Relaxed structures: LuVO4

The amount of Ag in LuVO4 was varied, by putting it in place of one V atom in cells of 36 and 24 atoms. In each cell the atoms and the lattice relaxed.

LuVO4 (I41/amd), relaxed in r2SCAN+SOC:
{"group": "I4_1/amd", "origin": 2, "cell": {"a": 7.013, "c": 6.214}, "sites": [["Lu", "4b", 0, 0.25, 0.375], ["O", "16h", 0, 0.063, 0.6995], ["V", "4a", 0, 0.25, 0.875]]}

Ag substituting for V in LuVO4 (I41/amd), 16.7% Ag, relaxed in HSE06:
{"group": "I-4m2", "cell": {"a": 7.038, "c": 18.934}, "sites": [["Ag", "2d", 0, 0.5, 0.75], ["Lu", "2b", 0, 0, 0.5], ["Lu", "2c", 0, 0.5, 0.25], ["Lu", "4e", 0, 0, 0.1676], ["Lu", "4f", 0, 0.5, 0.5774], ["O", "8i", 0, 0.1825, 0.607], ["O", "8i", 0, 0.1835, 0.2757], ["O", "8i", 0, 0.1843, 0.9429], ["O", "8i", 0, 0.3146, 0.4719], ["O", "8i", 0, 0.3147, 0.1427], ["O", "8i", 0, 0.3216, 0.8243], ["V", "2a", 0, 0, 0], ["V", "4e", 0, 0, 0.335], ["V", "4f", 0, 0.5, 0.0855]]}

Ag substituting for V in LuVO4 (I41/amd), 16.7% Ag, relaxed in PBEsol:
{"group": "I-4m2", "cell": {"a": 7.0, "c": 18.861}, "sites": [["Ag", "2b", 0, 0, 0.5], ["Lu", "2a", 0, 0, 0], ["Lu", "2d", 0, 0.5, 0.75], ["Lu", "4e", 0, 0, 0.3272], ["Lu", "4f", 0, 0.5, 0.0814], ["O", "8i", 0, 0.1822, 0.4244], ["O", "8i", 0, 0.1876, 0.1064], ["O", "8i", 0, 0.1877, 0.7776], ["O", "8i", 0, 0.3133, 0.3075], ["O", "8i", 0, 0.3144, 0.9747], ["O", "8i", 0, 0.315, 0.6439], ["V", "2c", 0, 0.5, 0.25], ["V", "4e", 0, 0, 0.1644], ["V", "4f", 0, 0.5, 0.5853]]}

Ag substituting for V in LuVO4 (I41/amd), 16.7% Ag, relaxed in r2SCAN:
{"group": "I-4m2", "cell": {"a": 7.011, "c": 18.973}, "sites": [["Ag", "2d", 0, 0.5, 0.75], ["Lu", "2b", 0, 0, 0.5], ["Lu", "2c", 0, 0.5, 0.25], ["Lu", "4e", 0, 0, 0.1682], ["Lu", "4f", 0, 0.5, 0.5776], ["O", "8i", 0, 0.1844, 0.6066], ["O", "8i", 0, 0.1851, 0.2753], ["O", "8i", 0, 0.1864, 0.9428], ["O", "8i", 0, 0.3129, 0.4724], ["O", "8i", 0, 0.313, 0.1431], ["O", "8i", 0, 0.3177, 0.825], ["V", "2a", 0, 0, 0], ["V", "4e", 0, 0, 0.3351], ["V", "4f", 0, 0.5, 0.0854]]}

Ag substituting for V in LuVO4 (I41/amd), 16.7% Ag, relaxed in r2SCAN+SOC:
{"group": "I-4m2", "cell": {"a": 7.006, "c": 18.971}, "sites": [["Ag", "2d", 0, 0.5, 0.75], ["Lu", "2b", 0, 0, 0.5], ["Lu", "2c", 0, 0.5, 0.25], ["Lu", "4e", 0, 0, 0.1681], ["Lu", "4f", 0, 0.5, 0.5777], ["O", "8i", 0, 0.1845, 0.6066], ["O", "8i", 0, 0.1852, 0.2753], ["O", "8i", 0, 0.1865, 0.9428], ["O", "8i", 0, 0.3128, 0.4725], ["O", "8i", 0, 0.3128, 0.143], ["O", "8i", 0, 0.3173, 0.825], ["V", "2a", 0, 0, 0], ["V", "4e", 0, 0, 0.335], ["V", "4f", 0, 0.5, 0.0853]]}

Ag substituting for V in LuVO4 (I41/amd), 25% Ag, relaxed in HSE06:
{"group": "P-4m2", "cell": {"a": 7.038, "c": 6.378}, "sites": [["Ag", "1d", 0, 0, 0.5], ["Lu", "1a", 0, 0, 0], ["Lu", "1c", 0.5, 0.5, 0.5], ["Lu", "2g", 0, 0.5, 0.7539], ["O", "4j", 0, 0.1819, 0.7166], ["O", "4j", 0, 0.3185, 0.0831], ["O", "4k", 0.1843, 0.5, 0.4305], ["O", "4k", 0.315, 0.5, 0.8285], ["V", "1b", 0.5, 0.5, 0], ["V", "2g", 0, 0.5, 0.255]]}

Ag substituting for V in LuVO4 (I41/amd), 25% Ag, relaxed in PBEsol:
{"group": "P-4m2", "cell": {"a": 6.998, "c": 6.355}, "sites": [["Ag", "1d", 0, 0, 0.5], ["Lu", "1a", 0, 0, 0], ["Lu", "1c", 0.5, 0.5, 0.5], ["Lu", "2g", 0, 0.5, 0.7511], ["O", "4j", 0, 0.1866, 0.7206], ["O", "4j", 0, 0.3157, 0.0825], ["O", "4k", 0.1865, 0.5, 0.4327], ["O", "4k", 0.3129, 0.5, 0.8264], ["V", "1b", 0.5, 0.5, 0], ["V", "2g", 0, 0.5, 0.2555]]}

Ag substituting for V in LuVO4 (I41/amd), 25% Ag, relaxed in r2SCAN:
{"group": "P-4m2", "cell": {"a": 7.009, "c": 6.391}, "sites": [["Ag", "1d", 0, 0, 0.5], ["Lu", "1a", 0, 0, 0], ["Lu", "1c", 0.5, 0.5, 0.5], ["Lu", "2g", 0, 0.5, 0.7521], ["O", "4j", 0, 0.1861, 0.7195], ["O", "4j", 0, 0.3162, 0.0834], ["O", "4k", 0.1859, 0.5, 0.4323], ["O", "4k", 0.3134, 0.5, 0.8273], ["V", "1b", 0.5, 0.5, 0], ["V", "2g", 0, 0.5, 0.2556]]}

Ag substituting for V in LuVO4 (I41/amd), 25% Ag, relaxed in r2SCAN+SOC:
{"group": "P-4m2", "cell": {"a": 7.002, "c": 6.39}, "sites": [["Ag", "1d", 0, 0, 0.5], ["Lu", "1a", 0, 0, 0], ["Lu", "1c", 0.5, 0.5, 0.5], ["Lu", "2g", 0, 0.5, 0.7525], ["O", "4j", 0, 0.1865, 0.7199], ["O", "4j", 0, 0.316, 0.0837], ["O", "4k", 0.1861, 0.5, 0.4326], ["O", "4k", 0.3132, 0.5, 0.8273], ["V", "1b", 0.5, 0.5, 0], ["V", "2g", 0, 0.5, 0.256]]}
